Relaxed structures: GaB2N3

In GaB2N3, every Ga atom was replaced by Al or In. Each began in the structure of GaB2N3, and the atoms and the lattice relaxed within its symmetry.

GaB2N3 (P-6m2), unstable to distortion according to a learned potential, relaxed in rev-vdW-DF2 (VASP):
{"group": "P-6m2", "cell": {"a": 2.589, "c": 22.582}, "sites": [["B", "1a", 0, 0, 0], ["B", "1b", 0, 0, 0.5], ["B", "2g", 0, 0, 0.3538], ["Ga", "2g", 0, 0, 0.1865], ["N", "1d", "1/3", "2/3", 0.5], ["N", "1e", "2/3", "1/3", 0], ["N", "2h", "1/3", "2/3", 0.1336], ["N", "2i", "2/3", "1/3", 0.354]]}

AlB2N3 (P-6m2), unstable to distortion according to a learned potential, relaxed in r2SCAN+D3(BJ) (VASP):
{"group": "P-6m2", "cell": {"a": 2.706, "c": 20.692}, "sites": [["Al", "2g", 0, 0, 0.1725], ["B", "1a", 0, 0, 0], ["B", "1b", 0, 0, 0.5], ["B", "2g", 0, 0, 0.3396], ["N", "1d", "1/3", "2/3", 0.5], ["N", "1e", "2/3", "1/3", 0], ["N", "2h", "1/3", "2/3", 0.1494], ["N", "2i", "2/3", "1/3", 0.3396]]}

AlB2N3 (P-6m2), unstable to distortion according to a learned potential, relaxed in rev-vdW-DF2 (VASP):
{"group": "P-6m2", "cell": {"a": 2.71, "c": 20.404}, "sites": [["Al", "2g", 0, 0, 0.1747], ["B", "1a", 0, 0, 0], ["B", "1b", 0, 0, 0.5], ["B", "2g", 0, 0, 0.3409], ["N", "1d", "1/3", "2/3", 0.5], ["N", "1e", "2/3", "1/3", 0], ["N", "2h", "1/3", "2/3", 0.1481], ["N", "2i", "2/3", "1/3", 0.3408]]}

InB2N3 (P-6m2), unstable to distortion according to a learned potential, relaxed in r2SCAN+D3(BJ) (VASP):
{"group": "P-6m2", "cell": {"a": 2.599, "c": 23.884}, "sites": [["B", "1a", 0, 0, 0], ["B", "1b", 0, 0, 0.5], ["B", "2g", 0, 0, 0.3609], ["In", "2g", 0, 0, 0.2002], ["N", "1d", "1/3", "2/3", 0.5], ["N", "1e", "2/3", "1/3", 0], ["N", "2h", "1/3", "2/3", 0.1268], ["N", "2i", "2/3", "1/3", 0.361]]}

InB2N3 (P-6m2), unstable to distortion according to a learned potential, relaxed in rev-vdW-DF2 (VASP):
{"group": "P-6m2", "cell": {"a": 2.607, "c": 23.768}, "sites": [["B", "1a", 0, 0, 0], ["B", "1b", 0, 0, 0.5], ["B", "2g", 0, 0, 0.3613], ["In", "2g", 0, 0, 0.2019], ["N", "1d", "1/3", "2/3", 0.5], ["N", "1e", "2/3", "1/3", 0], ["N", "2h", "1/3", "2/3", 0.1262], ["N", "2i", "2/3", "1/3", 0.3615]]}

InB2N3 (P-6m2), held on the lattice of GaB2N3, relaxed in r2SCAN+D3(BJ) (VASP):
{"group": "P-6m2", "cell": {"a": 2.585, "c": 22.598}, "sites": [["B", "1a", 0, 0, 0], ["B", "1b", 0, 0, 0.5], ["B", "2g", 0, 0, 0.3616], ["In", "2g", 0, 0, 0.2032], ["N", "1d", "1/3", "2/3", 0.5], ["N", "1e", "2/3", "1/3", 0], ["N", "2h", "1/3", "2/3", 0.1253], ["N", "2i", "2/3", "1/3", 0.3618]]}

InB2N3 (P-6m2), held on the lattice of GaB2N3, relaxed in rev-vdW-DF2 (VASP):
{"group": "P-6m2", "cell": {"a": 2.589, "c": 22.584}, "sites": [["B", "1a", 0, 0, 0], ["B", "1b", 0, 0, 0.5], ["B", "2g", 0, 0, 0.3623], ["In", "2g", 0, 0, 0.2051], ["N", "1d", "1/3", "2/3", 0.5], ["N", "1e", "2/3", "1/3", 0], ["N", "2h", "1/3", "2/3", 0.125], ["N", "2i", "2/3", "1/3", 0.3625]]}
